Pb7HgSe7Te (P3m1)

Pb7HgSe7Te was modelled from Cd7HgSe7Te (P3m1; itself made from CdSe by substitution) by replacing Cd by Pb.

Structure relaxed by r2SCAN in the program VASP. Relaxed separately: PBEsol (VASP) and the machine-learned potential PET-OMat-S.

Computing times, on virtual CPUs of a shared Intel Xeon server
Method | k-points | One run
r2SCAN (VASP) | 8×8×1 | not given
r2SCAN (GPAW) | 8×8×1 | 27 min on 8 CPUs
PBEsol (VASP) | 8×8×1 | not given
LAK (VASP) | 8×8×1 | not given
TM (VASP) | 8×8×1 | not given
HSE06 (VASP) | 8×8×1 | not given
PET-OMat-S | n/a | under 1 s on 1 CPU
One run is the wall time to compute the 16-atom cell from scratch, at fixed geometry with those k-points, plus any analysis of its bands, orbitals and charges, which differs between methods. HSE06 (VASP) takes its exact exchange from every second k-point along each axis.

The cell's proportions changed by 37% as it relaxed. A machine-learned potential finds that this structure, once disturbed, distorts and gains at least 72 meV per atom. The density of states is a broadened average over interpolated bands, and can be 20% or more from the value at the Fermi level itself.

Property | r2SCAN | PBEsol | PET-OMat-S
Formation energy (eV/atom) | −0.452 | −0.320 | −0.399
Volume per atom (Å³) | 36.21 | 34.93 | 37.24
Density of states within 0.4 eV of E_F (states/eV per atom) | 0.08 | 0.14 | n/a

It has no band gap in r2SCAN.

At 0 K, PET-OMat-S finds a vibration that is very soft or unstable.

Trigonal, P3m1 (No. 156), with a = 5.198 Å, c = 24.753 Å
Se 1c (2/3, 1/3, 0.2341), 1b (1/3, 2/3, 0.1192), 1c (2/3, 1/3, 0.4789), 1b (1/3, 2/3, 0.3509), 1c (2/3, 1/3, 0.7297), 1b (1/3, 2/3, 0.6031), 1c (2/3, 1/3, 0.9874)
Pb 1c (2/3, 1/3, 0.1183), 1c (2/3, 1/3, 0.3549), 1b (1/3, 2/3, 0.4807), 1c (2/3, 1/3, 0.6074), 1b (1/3, 2/3, 0.7284), 1c (2/3, 1/3, 0.8666), 1b (1/3, 2/3, 0.9948)
Te 1b (1/3, 2/3, 0.8594)
Hg 1b (1/3, 2/3, 0.2377)